Relaxed structures: BaRuO3

Biaxial strain was applied to BaRuO3 in the (0001) plane. Positive strain is tensile. Indices refer to the conventional cell of the ordered crystal (P63/mmc). The atoms and the rest of the lattice relaxed, so that the only stress is the imposed one.

BaRuO3 (P63/mmc), -1.5% biaxial strain in the (0001) plane, relaxed in PBEsol (VASP):
{"group": "P6_3/mmc", "cell": {"a": 5.618, "c": 9.544}, "sites": [["Ba", "2a", 0, 0, 0], ["Ba", "2c", "1/3", "2/3", 0.25], ["O", "6g", 0, 0.5, 0], ["O", "6h", 0.1755, 0.351, 0.75], ["Ru", "4f", "1/3", "2/3", 0.6177]]}

BaRuO3 (P63/mmc), +1.5% biaxial strain in the (0001) plane, relaxed in PBEsol (VASP):
{"group": "P6_3/mmc", "cell": {"a": 5.789, "c": 9.371}, "sites": [["Ba", "2a", 0, 0, 0], ["Ba", "2c", "1/3", "2/3", 0.25], ["O", "6g", 0, 0.5, 0], ["O", "6h", 0.1791, 0.3582, 0.75], ["Ru", "4f", "1/3", "2/3", 0.6157]]}

BaRuO3 (P63/mmc), +3% biaxial strain in the (0001) plane, relaxed in PBEsol (VASP):
{"group": "P6_3/mmc", "cell": {"a": 5.874, "c": 9.29}, "sites": [["Ba", "2a", 0, 0, 0], ["Ba", "2c", "1/3", "2/3", 0.25], ["O", "6g", 0, 0.5, 0], ["O", "6h", 0.1809, 0.3618, 0.75], ["Ru", "4f", "1/3", "2/3", 0.6147]]}

BaRuO3 (P63/mmc), +3% biaxial strain in the (0001) plane, other dimensions held, relaxed in PBEsol (VASP):
{"group": "P6_3/mmc", "cell": {"a": 5.874, "c": 9.455}, "sites": [["Ba", "2a", 0, 0, 0], ["Ba", "2c", "1/3", "2/3", 0.25], ["O", "6g", 0, 0.5, 0], ["O", "6h", 0.1821, 0.3642, 0.75], ["Ru", "4f", "1/3", "2/3", 0.6151]]}
